Relaxed structures: Ti6BSi2

In Ti6BSi2, every Ti atom was replaced by Li, Ni, Ga or Ta. Each began in the structure of Ti6BSi2, and the atoms and the lattice relaxed within its symmetry.

Ga6BSi2 (P-62m), unstable to distortion according to a learned potential, relaxed in PBE (VASP):
{"group": "P-62m", "cell": {"a": 6.972, "c": 3.536}, "sites": [["B", "1a", 0, 0, 0], ["Ga", "3f", 0, 0.5976, 0], ["Ga", "3g", 0, 0.2346, 0.5], ["Si", "2d", "1/3", "2/3", 0.5]]}

Li6BSi2 (P-62m), held on the lattice of Ti6BSi2, relaxed in PBE (VASP):
{"group": "P-62m", "cell": {"a": 6.788, "c": 3.315}, "sites": [["B", "1a", 0, 0, 0], ["Li", "3f", 0, 0.6099, 0], ["Li", "3g", 0, 0.2406, 0.5], ["Si", "2d", "1/3", "2/3", 0.5]]}
